Sc3AsS2 (P-3m1)

The starting structure is a calculated one from the Open Quantum Materials Database.

The geometry is from r2SCAN (our DFT code, 500 eV cutoff) under symmetry constraints. Single-point runs followed with the hybrid HSE06 (our DFT code). Values from PBEsol (our DFT code) and the machine-learned potential PET-MAD-S 1.6 follow a separate relaxation.

Computing times, on virtual CPUs of a shared AMD EPYC server
Method | k-points | One run
r2SCAN (our DFT code) | 11×11×4 | 33 s on 1 CPU
r2SCAN (VASP) | 11×11×4 | not given
PBEsol (our DFT code) | 11×11×4 | 21 s on 1 CPU
v2-sregTM (VASP) | 11×11×4 | not given
r2SCAN+SOC (our DFT code) | 11×11×4 | 59 s on 1 CPU
HSE06 (our DFT code) | 10×10×4 | 46 s on 4 CPUs
PET-MAD-S 1.6 | n/a | under 1 s on 1 CPU
One run is the wall time to compute the 6-atom cell from scratch, at fixed geometry with those k-points, plus any analysis of its bands, orbitals and charges, which differs between methods.

The formation energy's elemental references include the S8 molecule. HSE06 tends to make a metal's bands too wide and its moments too large, so a GGA is often nearer to measurement. The density of states is a broadened average over interpolated bands, and can be 20% or more from the value at the Fermi level itself.

Formation energy (eV/atom): r2SCAN gives −1.981, PBEsol gives −1.829, PET-MAD-S 1.6 gives −1.963
Volume per atom (Å³): r2SCAN gives 18.62, PBEsol gives 17.95, PET-MAD-S 1.6 gives 18.62
Bulk modulus (GPa): PBEsol gives 102, PET-MAD-S 1.6 gives 90
Density of states at E_F (states/eV per atom): r2SCAN gives 0.45, HSE06 gives 0.35, PBEsol gives 0.43
Shear modulus (GPa): PBEsol gives 60, PET-MAD-S 1.6 gives 58
Debye temperature from elasticity (K): PBEsol gives 477, PET-MAD-S 1.6 gives 469
Highest phonon at Γ (cm⁻¹): PBEsol gives 319, PET-MAD-S 1.6 gives 301

It has no band gap in r2SCAN, and the states at the Fermi level are mainly Sc d. It has none in HSE06 either.

At 0 K, PBEsol finds no imaginary vibration at the zone centre.

The crystal is trigonal, P-3m1 (No. 164), with a = 3.750 Å, c = 9.176 Å. Its sites are S 2d (1/3, 2/3, 0.162); Sc 1a (0, 0, 0), 2d (2/3, 1/3, 0.329); As 1b (0, 0, 1/2).